Computed properties of Cd6MgSe3Te4 (R3m)

This crystal was derived from Cd6HgSe3Te4 (R3m; itself made from CdTe by substitution) by replacing Hg by Mg.

Our DFT code relaxed the cell in HSE06, with our DFT code's soft PAW datasets, plane waves to 420 eV, Gaussian smearing of 0.02 eV. A copy was also relaxed with r2SCAN (our DFT code) and the machine-learned potential SevenNet-l3i5+D3(BJ).

Computing times, on virtual CPUs of a shared AMD EPYC server
Method | k-points | One run
HSE06 (our DFT code) | 7×7×7 | 3.9 min on 16 CPUs
r2SCAN (our DFT code) | 7×7×7 | 3 min on 4 CPUs
TM (VASP) | 7×7×7 | not given
HSEsol (our DFT code) | 4×4×4 | 96 s on 12 CPUs
SevenNet-l3i5+D3(BJ) | n/a | under 1 s on 1 CPU
One run is the wall time to compute the 14-atom cell from scratch, at fixed geometry with those k-points, plus any analysis of its bands, orbitals and charges, which differs between methods. Semilocal runs correct the energies, forces and stresses of HSEsol (our DFT code) for a coarse k-mesh, and a single run's time leaves them out.

Spin-orbit coupling is left out of the properties listed below, though the crystal holds Te.

The crystal is trigonal (R3m). Its primitive cell in POSCAR format:
Cd6MgSe3Te4
1.0
4.5042 0 0
-2.2521 -3.9008 0
0 2.6005 -25.6984
Se Cd Te Mg
3 6 4 1
Direct
0.0338 0.0676 0.1014
0.1791 0.3582 0.5373
0.3224 0.6448 0.9672
0.9993 0.9985 0.9978
0.7106 0.4213 0.1319
0.4277 0.8554 0.2832
0.1446 0.2893 0.4339
0.856 0.712 0.5679
0.5731 0.1462 0.7193
0.7475 0.4949 0.2424
0.4644 0.9287 0.3931
0.8928 0.7856 0.6784
0.6098 0.2195 0.8293
0.289 0.578 0.867

At 0 K, PBEsol in our DFT code finds no imaginary vibration at the zone centre.

Band gap (eV): HSE06 gives 1.09, r2SCAN gives 0.72
Formation energy (eV/atom): HSE06 gives −0.726, r2SCAN gives −0.712, SevenNet-l3i5+D3(BJ) gives −0.506
Volume per atom (Å³): HSE06 gives 32.25, r2SCAN gives 32.15, SevenNet-l3i5+D3(BJ) gives 31.75
Bulk modulus (GPa): SevenNet-l3i5+D3(BJ) gives 41

In HSE06 the gap is direct. Local-orbital LDA in the program CP2K disagrees on the band gap, giving 0.08 eV. PBEsol in our DFT code disagrees on the band gap, giving 0.22 eV.